Relaxed structures from a DFT study of interstitial Ni in AlSb (F-43m); neutral

They can include metastable forms, forms that only their symmetry keeps from distorting, and reference structures, such as a clean host or a free molecule. Many lattices were held, and may come from another functional.

A supercell with the defect (32 Al, 1 Ni and 32 Sb atoms), relaxed in r2SCAN:
65
Lattice="0 12.3673 0 -12.3673 0 0 0 0 12.3673" pbc="T T T"
Al -0.035 0.029 0.035
Al -9.305 3.132 0.032
Al -3.113 3.099 0.016
Al 0 6.211 0.012
Sb -4.679 1.532 1.528
Sb -1.551 4.653 1.55
Sb -4.617 7.716 1.515
Sb -10.807 7.775 1.531
Sb -10.833 1.562 1.564
Sb -7.738 4.66 1.562
Sb -7.751 10.846 1.61
Sb -1.566 10.83 1.566
Al -9.306 0.028 3.131
Al -3.117 0.015 3.093
Al -6.202 3.086 3.087
Al -0.011 3.11 3.105
Al -9.289 6.21 3.09
Al -3.095 6.185 3.1
Al -6.154 9.246 3.06
Al -0.001 9.288 3.095
Sb -1.548 1.545 4.642
Sb -4.645 4.626 4.629
Sb -10.823 4.651 4.646
Sb -7.717 7.733 4.623
Sb -1.545 7.733 4.639
Sb -4.646 10.811 4.625
Sb -7.741 1.561 4.659
Sb -10.839 10.83 4.661
Al -0.002 0.013 6.211
Al -9.292 3.094 6.205
Al -3.09 3.094 6.181
Al -6.185 6.175 6.179
Al -0.008 6.183 6.189
Al -9.261 9.28 6.166
Al -3.093 9.277 6.184
Al -6.189 12.356 6.171
Sb -4.62 1.517 7.713
Sb -7.723 4.622 7.736
Sb -1.541 4.625 7.737
Sb -10.79 7.715 7.71
Sb -4.633 7.717 7.719
Sb -7.72 10.81 7.72
Sb -1.537 10.811 7.74
Sb -10.805 1.531 7.773
Al -6.157 3.06 9.247
Al -12.336 9.247 9.245
Al -12.364 3.087 9.295
Al -9.265 6.169 9.279
Al -3.09 6.178 9.273
Al -6.179 9.266 9.268
Al -9.242 12.336 9.307
Al -3.078 12.358 9.285
Sb -7.753 1.61 10.849
Sb -1.565 1.561 10.839
Sb -4.645 4.624 10.81
Sb -10.837 4.659 10.833
Sb -7.721 7.718 10.811
Sb -1.533 7.735 10.807
Sb -10.887 10.846 10.843
Sb -4.63 10.809 10.81
Ni -8.498 11.588 11.588
Al -9.243 9.309 12.334
Al -6.214 12.334 12.334
Al -6.187 6.171 12.355
Al -3.074 9.283 12.353

A supercell with the defect (108 Al, 1 Ni and 108 Sb atoms), relaxed in r2SCAN:
217
Lattice="0 18.5509 0 -18.5509 0 0 0 0 18.5509" pbc="T T T"
Al -6.181 0.004 0.004
Al -0.038 0.029 0.035
Al -15.494 3.129 0.037
Al -3.104 3.11 0.017
Al -6.191 6.191 0.011
Al -0.011 6.207 0.016
Al -15.457 9.287 0.001
Al -3.091 9.294 0.011
Al -18.538 12.396 0.007
Al -6.181 12.365 -0.001
Al -3.092 15.468 0.004
Sb -10.862 1.526 1.521
Sb -7.743 4.627 1.537
Sb -10.83 7.719 1.533
Sb -13.911 10.837 1.542
Sb -7.731 10.809 1.532
Sb -1.541 10.847 1.55
Sb -10.801 13.9 1.514
Sb -4.638 13.916 1.545
Sb -16.983 13.962 1.526
Sb -7.73 17.005 1.542
Sb -17.025 1.562 1.568
Sb -4.647 1.556 1.558
Sb -13.925 4.658 1.565
Sb -1.555 4.657 1.562
Sb -4.642 7.744 1.553
Sb -17.008 7.752 1.555
Sb -13.937 17.03 1.605
Sb -1.568 17.016 1.57
Al -15.491 0.03 3.131
Al -9.295 0 3.07
Al -3.109 0.013 3.113
Al -12.383 3.084 3.083
Al -6.195 3.101 3.098
Al -0.017 3.111 3.114
Al -15.47 6.205 3.107
Al -9.286 6.175 3.082
Al -3.1 6.201 3.106
Al -12.374 9.273 3.078
Al -6.188 9.283 3.098
Al -0.002 9.298 3.1
Al -15.461 12.393 3.077
Al -9.273 12.355 3.078
Al -3.09 12.382 3.099
Al -12.342 15.432 3.057
Al -18.547 15.475 3.091
Al -6.183 15.464 3.091
Sb -7.745 1.539 4.624
Sb -10.834 4.628 4.626
Sb -4.648 4.648 4.647
Sb -13.918 7.747 4.645
Sb -7.738 7.721 4.626
Sb -1.549 7.75 4.646
Sb -17.002 10.847 4.636
Sb -10.825 10.813 4.622
Sb -4.641 10.835 4.641
Sb -13.908 13.927 4.625
Sb -7.733 13.906 4.622
Sb -1.543 13.933 4.642
Sb -10.834 16.999 4.617
Sb -13.926 1.564 4.657
Sb -1.561 1.559 4.658
Sb -17.015 4.656 4.654
Sb -17.024 17.017 4.662
Sb -4.651 17.011 4.652
Al -6.197 0.01 6.188
Al -0.015 0.014 6.205
Al -15.471 3.109 6.2
Al -9.285 3.085 6.173
Al -3.105 3.105 6.201
Al -12.377 6.179 6.175
Al -6.195 6.188 6.189
Al -0.011 6.2 6.198
Al -15.468 9.289 6.186
Al -9.282 9.266 6.172
Al -3.097 9.291 6.192
Al -12.37 12.363 6.168
Al -6.19 12.373 6.184
Al 0.001 12.385 6.188
Al -15.455 15.468 6.18
Al -9.282 15.453 6.163
Al -3.094 15.47 6.191
Al -12.376 18.544 6.173
Sb -10.828 1.534 7.718
Sb -4.646 1.55 7.743
Sb -17.014 1.559 7.745
Sb -13.921 4.649 7.741
Sb -7.735 4.624 7.723
Sb -1.553 4.648 7.747
Sb -17.011 7.743 7.741
Sb -10.823 7.715 7.72
Sb -4.637 7.728 7.731
Sb -13.912 10.821 7.728
Sb -7.728 10.806 7.718
Sb -1.545 10.837 7.735
Sb -16.999 13.927 7.733
Sb -10.816 13.9 7.712
Sb -4.638 13.914 7.729
Sb -13.913 17.006 7.731
Sb -7.736 16.993 7.716
Sb -1.556 17.014 7.747
Al -15.461 0.003 9.276
Al -3.094 0.011 9.293
Al -12.373 3.084 9.266
Al -6.187 3.095 9.285
Al -0.007 3.101 9.294
Al -15.471 6.186 9.286
Al -9.279 6.17 9.269
Al -3.096 6.191 9.293
Al -12.369 9.261 9.267
Al -6.185 9.267 9.273
Al -0.008 9.283 9.283
Al -15.459 12.366 9.27
Al -9.271 12.354 9.262
Al -3.095 12.371 9.281
Al -12.359 15.448 9.258
Al -6.183 15.46 9.271
Al 0 15.466 9.28
Al -9.276 18.542 9.262
Sb -13.913 1.544 10.822
Sb -7.728 1.529 10.815
Sb -1.539 1.546 10.845
Sb -17.005 4.635 10.844
Sb -10.823 4.62 10.815
Sb -4.635 4.632 10.837
Sb -13.91 7.716 10.824
Sb -7.727 7.71 10.815
Sb -1.542 7.732 10.839
Sb -17.002 10.82 10.822
Sb -10.815 10.804 10.807
Sb -4.632 10.806 10.819
Sb -13.9 13.901 10.807
Sb -7.722 13.898 10.807
Sb -1.543 13.915 10.823
Sb -17.004 17.009 10.825
Sb -10.812 16.988 10.805
Sb -4.636 17.003 10.824
Al -15.44 15.458 12.345
Al -12.36 18.536 12.345
Al -18.533 0.005 12.39
Al -15.46 3.077 12.384
Al -9.27 3.079 12.357
Al -3.087 3.091 12.386
Al -18.549 6.185 12.387
Al -12.366 6.163 12.367
Al -6.181 6.179 12.376
Al -15.457 9.266 12.364
Al -9.271 9.26 12.357
Al -3.086 9.277 12.382
Al -18.548 12.366 12.365
Al -12.356 12.354 12.354
Al -6.176 12.357 12.358
Al -9.267 15.443 12.353
Al -3.082 15.464 12.372
Al -6.176 18.548 12.37
Sb -10.807 1.518 13.896
Sb -4.633 1.539 13.927
Sb -13.912 4.622 13.925
Sb -7.727 4.62 13.909
Sb -1.539 4.635 13.934
Sb -17 7.732 13.928
Sb -10.816 7.711 13.903
Sb -4.63 7.722 13.923
Sb -13.902 10.807 13.9
Sb -7.721 10.806 13.9
Sb -1.537 10.829 13.925
Sb -16.975 13.903 13.893
Sb -10.812 13.899 13.899
Sb -4.627 13.904 13.903
Sb -13.897 16.994 13.894
Sb -7.719 16.989 13.9
Sb -1.532 17.005 13.928
Sb -16.981 1.528 13.956
Al -12.343 3.061 15.432
Al -12.361 9.26 15.447
Al -15.441 12.354 15.449
Al -9.266 12.354 15.443
Al -18.523 15.433 15.433
Al -12.356 15.453 15.445
Al -6.171 15.451 15.449
Al -9.255 18.536 15.45
Al -18.543 3.087 15.477
Al -6.179 3.091 15.468
Al -15.456 6.18 15.468
Al -9.277 6.164 15.452
Al -3.085 6.185 15.477
Al -18.544 9.285 15.472
Al -6.179 9.27 15.459
Al -3.084 12.375 15.466
Al -15.419 18.516 15.487
Al -3.084 18.549 15.473
Sb -7.73 1.542 17.005
Sb -13.939 1.61 17.033
Sb -1.563 1.565 17.021
Sb -10.831 4.62 16.997
Sb -4.646 4.649 17.018
Sb -17.022 4.659 17.021
Sb -13.914 7.732 17.006
Sb -7.731 7.715 16.994
Sb -1.55 7.749 17.017
Sb -17.001 10.839 17.011
Sb -10.812 10.806 16.988
Sb -4.636 10.824 17.004
Sb -13.897 13.901 16.986
Sb -7.717 13.901 16.988
Sb -1.536 13.932 17.007
Sb -17.068 17.03 17.027
Sb -10.804 16.993 16.987
Sb -4.64 17.004 17.007
Ni -14.678 17.769 17.766
Al -9.293 3.074 18.548
Al -12.376 6.174 18.542
Al -9.276 9.26 18.539
Al -12.357 12.355 18.529
Al -15.421 15.491 18.51
Al -9.254 15.456 18.53
Al -12.395 18.515 18.51

A supercell with the defect (32 Al, 1 Ni and 32 Sb atoms), relaxed in HSE06 with r2SCAN's correction to the forces for the k-mesh:
65
Lattice="0 12.3073 0 -12.3073 0 0 0 0 12.3073" pbc="T T T"
Al -0.032 0.025 0.025
Al -9.254 3.108 0.025
Al -3.097 3.079 0.012
Al -0.002 6.175 0.012
Sb -10.778 1.547 1.549
Sb -4.651 1.529 1.53
Sb -1.544 4.62 1.541
Sb -10.76 7.728 1.529
Sb -4.598 7.674 1.511
Sb -7.701 4.632 1.553
Sb -7.708 10.785 1.601
Sb -1.556 10.777 1.552
Al -9.253 0.024 3.109
Al -3.097 0.011 3.078
Al -6.167 3.078 3.078
Al -0.008 3.084 3.086
Al -9.242 6.175 3.077
Al -3.076 6.153 3.084
Al -6.123 9.2 3.051
Al 0 9.244 3.078
Sb -1.543 1.537 4.621
Sb -7.701 1.552 4.633
Sb -10.77 4.621 4.62
Sb -4.623 4.614 4.615
Sb -7.684 7.697 4.605
Sb -1.536 7.698 4.616
Sb -10.783 10.778 4.633
Sb -4.621 10.76 4.606
Al -9.221 9.237 6.14
Al -6.16 12.296 6.141
Al 0 0.012 6.176
Al -9.242 3.079 6.174
Al -3.076 3.081 6.152
Al -6.155 6.156 6.155
Al -0.005 6.153 6.154
Al -3.078 9.232 6.155
Sb -10.759 1.53 7.729
Sb -4.598 1.509 7.675
Sb -7.684 4.605 7.698
Sb -1.537 4.611 7.698
Sb -10.74 7.675 7.676
Sb -4.615 7.693 7.692
Sb -7.689 10.764 7.685
Sb -1.529 10.76 7.698
Al -6.123 3.051 9.2
Al -0.001 3.077 9.245
Al -9.22 6.14 9.237
Al -3.078 6.154 9.23
Al -12.282 9.2 9.201
Al -6.156 9.233 9.232
Al -3.064 12.296 9.237
Al -9.208 12.285 9.255
Sb -7.708 1.6 10.787
Sb -1.556 1.552 10.779
Sb -10.783 4.632 10.779
Sb -4.621 4.605 10.76
Sb -7.688 7.684 10.765
Sb -1.53 7.696 10.759
Sb -10.832 10.786 10.785
Sb -4.608 10.764 10.766
Ni -8.449 11.522 11.524
Al -6.159 6.141 12.297
Al -3.064 9.236 12.297
Al -9.208 9.255 12.283
Al -6.177 12.285 12.286

A supercell with the defect (32 Al, 1 Ni and 32 Sb atoms), relaxed in PBEsol with r2SCAN's correction to the forces for the k-mesh:
65
Lattice="0 12.3379 0 -12.3379 0 0 0 0 12.3379" pbc="T T T"
Al -0.037 0.031 0.034
Al -9.284 3.124 0.033
Al -3.107 3.092 0.017
Al 0 6.197 0.014
Sb -4.668 1.526 1.523
Sb -1.547 4.641 1.548
Sb -4.603 7.693 1.507
Sb -10.778 7.758 1.524
Sb -10.808 1.556 1.557
Sb -7.72 4.649 1.559
Sb -7.734 10.819 1.607
Sb -1.563 10.805 1.562
Al -6.137 9.219 3.047
Al -9.284 0.03 3.124
Al -3.111 0.015 3.087
Al -6.184 3.08 3.078
Al -0.013 3.097 3.098
Al -9.27 6.195 3.083
Al -3.084 6.174 3.096
Al -12.336 9.268 3.084
Sb -1.548 1.541 4.637
Sb -7.722 1.561 4.647
Sb -10.8 4.639 4.633
Sb -4.634 4.618 4.619
Sb -7.7 7.715 4.61
Sb -1.54 7.725 4.63
Sb -10.815 10.806 4.649
Sb -4.638 10.783 4.612
Al -9.238 9.26 6.149
Al -0.001 0.014 6.199
Al -9.272 3.088 6.19
Al -3.084 3.091 6.168
Al -6.172 6.162 6.164
Al -0.009 6.171 6.172
Al -3.089 9.258 6.173
Al -6.176 12.327 6.152
Sb -4.605 1.507 7.691
Sb -7.702 4.609 7.717
Sb -1.536 4.617 7.72
Sb -10.758 7.692 7.689
Sb -4.625 7.699 7.705
Sb -7.701 10.785 7.701
Sb -1.53 10.784 7.723
Sb -10.776 1.526 7.756
Al -6.139 3.046 9.221
Al -12.302 9.219 9.22
Al -6.168 9.246 9.249
Al -12.333 3.08 9.271
Al -9.24 6.151 9.258
Al -3.084 6.163 9.253
Al -9.217 12.304 9.285
Al -3.069 12.326 9.264
Sb -7.735 1.606 10.824
Sb -1.562 1.561 10.811
Sb -10.812 4.648 10.808
Sb -4.636 4.61 10.784
Sb -7.705 7.699 10.787
Sb -1.529 7.716 10.781
Sb -10.862 10.82 10.818
Sb -4.621 10.783 10.785
Ni -8.487 11.569 11.571
Al -6.173 6.154 12.325
Al -9.22 9.287 12.303
Al -3.065 9.261 12.322
Al -6.199 12.304 12.304
